Monoclinic SnHfSi2O8 from first principles

SnHfSi2O8 was derived from SnGeSi2O8 (C2/m; itself made from GeO2 by substitution) by replacing Ge by Hf.

The geometry is from r2SCAN (our DFT code, 500 eV cutoff) under symmetry constraints. Single-point runs followed with the hybrid HSE06 (our DFT code).

Computing times, on virtual CPUs of a shared AMD EPYC server
Method | k-points | One run
r2SCAN (our DFT code) | 5×5×6 | 40 s on 1 CPU
MGGAC (VASP) | 5×5×6 | not given
r2SCAN+rVV10 (our DFT code) | 5×5×6 | 24 s on 1 CPU
HSE06 (our DFT code) | 3×3×3 | 38 s on 1 CPU
B1WC (VASP) | 3×3×3 | not given
HSE06+BSE (VASP) | 5×5×5 | not given
One run is the wall time to compute the 12-atom cell from scratch, at fixed geometry with those k-points, plus any analysis of its bands, orbitals and charges, which differs between methods. The time of a method with +BSE in its name includes its semilocal bands and screening, but not the run whose gap it borrows.

For the thermal conductivity, force constants were fitted to randomly displaced supercells, with k-meshes of their own, for the phonons' Boltzmann equation with three-phonon, four-phonon and isotope scattering. The crystal is perfect, ordered and at its 0 K volume, and conduction and scattering by electrons are left out. With r2SCAN or PBEsol, half of about 90 measured crystals came within a fifth and nine in ten within a factor of 2, not counting the softest and most anharmonic, for which no value is given. Heat that tunnels between modes is added, by Wigner's formula. A random alloy can conduct several times less than an ordered one, and tens of times less if its masses differ widely. A learned potential lacks long-range dipole forces, and is typically 10 to 25% from DFT.

The crystal is monoclinic (C2/m). Its primitive cell in extended XYZ format, in Å:
12
Lattice="4.5162 -2.9412 0.0527 4.5162 2.9412 0.0527 0.053 0 4.5162" pbc="T T T"
O 3.089 0 3.082
O 3.524 -1.468 1.046
O 1.462 0 1.454
O 5.561 1.468 3.575
O 7.624 0 3.168
O 3.524 1.468 1.046
O 5.996 0 1.54
O 5.561 -1.468 3.575
Si 2.285 -1.471 2.284
Si 2.285 1.471 2.284
Hf 4.516 0 0.053
Sn 0 0 0

Property | Method and value
Band gap (eV) | r2SCAN gives 3.65, HSE06 gives 4.74
Formation energy (eV/atom) | r2SCAN gives −2.675
Volume per atom (Å³) | r2SCAN gives 10.00
Mean lattice thermal conductivity at 300 K (W/(m K)) | r2SCAN gives 12.5

In r2SCAN the gap is direct; the valence edge is mainly O p. Excitons were added by the Bethe-Salpeter equation (HSE06+BSE, in VASP), on r2SCAN bands moved rigidly to the gap of HSE06. The equation's k-mesh and limited bands can put its refractive index 5% off, or 10% near the absorption edge. HSE06's gap is often 1 to 3 eV too narrow in a wide-gap crystal, and about 1 eV in a thin film, which puts the excitons too low by as much, and an index up to 15% too high. In HSE06+BSE, the mean refractive index at 589 nm is 1.98.

At 0 K, r2SCAN finds no imaginary vibration at the zone centre.